Relaxed structures: MgP2SnS6

Sheets with different numbers of (001) layers were taken from layered MgP2SnS6, stacked as in the bulk. Indices refer to the conventional cell of the ordered crystal (C2). Each sheet stands free in vacuum, and its atoms and in-plane lattice relaxed.

MgP2SnS6 (C2), relaxed in rev-vdW-DF2 (VASP):
{"group": "C2", "cell": {"a": 6.333, "b": 11.006, "c": 6.837, "beta": 107.37}, "sites": [["Mg", "2a", 0, 0.6677, 0], ["P", "4c", 0.055, 0.9997, 0.1716], ["S", "4c", 0.2062, 0.8357, 0.2621], ["S", "4c", 0.2269, 0.0209, 0.7432], ["S", "4c", 0.2319, 0.6434, 0.7404], ["Sn", "2a", 0, 0.3329, 0]]}

A sheet of MgP2SnS6 (C2), 1 layer, relaxed in r2SCAN+rVV10 (VASP):
10
Lattice="6.3306 0 0 -3.1653 5.4824 0 0 0 16.4206" pbc="T T F"
S 0.775 1.787 6.531
S -2.006 3.917 6.531
S 1.23 5.261 6.531
P 0 0 7.101
Sn 3.165 1.827 8.21
Mg 0 3.655 8.21
P 0 0 9.32
S -0.775 1.787 9.889
S 2.006 3.917 9.889
S -1.23 5.261 9.889

A sheet of MgP2SnS6 (C2), 1 layer, relaxed in rev-vdW-DF2 (VASP):
10
Lattice="6.3437 0 0 -3.1718 5.4937 0 0 0 16.4206" pbc="T T F"
S 0.778 1.805 6.515
S -1.997 3.918 6.515
S 1.22 5.265 6.515
P 0 0 7.091
Sn 3.172 1.831 8.21
Mg 0 3.662 8.21
P 0 0 9.329
S -0.778 1.805 9.905
S 1.997 3.918 9.905
S -1.22 5.265 9.905

A sheet of MgP2SnS6 (C2), 2 layers, relaxed in r2SCAN+rVV10 (VASP):
20
Lattice="6.3248 0 0 -3.1624 5.4849 0 0 0 22.9469" pbc="T T F"
S 0.804 1.781 6.514
S -2.02 3.909 6.505
S 1.229 5.289 6.507
P 0.003 0.002 7.079
Sn 3.17 1.83 8.225
Mg 0.004 3.653 8.16
P 0.004 0 9.299
S -1.218 5.238 9.849
S -0.741 1.794 9.883
S 1.992 3.929 9.862
S 2.78 1.794 13.063
S 0.047 3.929 13.085
S 3.257 5.238 13.098
P 2.034 0 13.648
Sn 5.193 1.83 14.722
Mg 2.034 3.653 14.787
P 2.036 0.002 15.868
S 1.234 1.781 16.433
S 4.058 3.909 16.442
S 0.81 5.289 16.44

A sheet of MgP2SnS6 (C2), 2 layers, relaxed in rev-vdW-DF2 (VASP):
20
Lattice="6.3385 0 0 -3.1693 5.4971 0 0 0 22.9469" pbc="T T F"
S 0.805 1.8 6.511
S -2.011 3.912 6.503
S 1.219 5.292 6.503
P 0.003 0.003 7.083
Sn 3.178 1.834 8.236
Mg 0.004 3.66 8.174
P 0.004 0.001 9.322
S -0.744 1.813 9.916
S 1.984 3.929 9.891
S -1.208 5.243 9.877
S 2.788 1.813 13.031
S 0.059 3.929 13.056
S 3.251 5.243 13.07
P 2.039 0.001 13.625
Sn 5.203 1.834 14.711
Mg 2.039 3.66 14.773
P 2.041 0.003 15.864
S 1.238 1.8 16.436
S 4.054 3.912 16.444
S 0.825 5.292 16.443
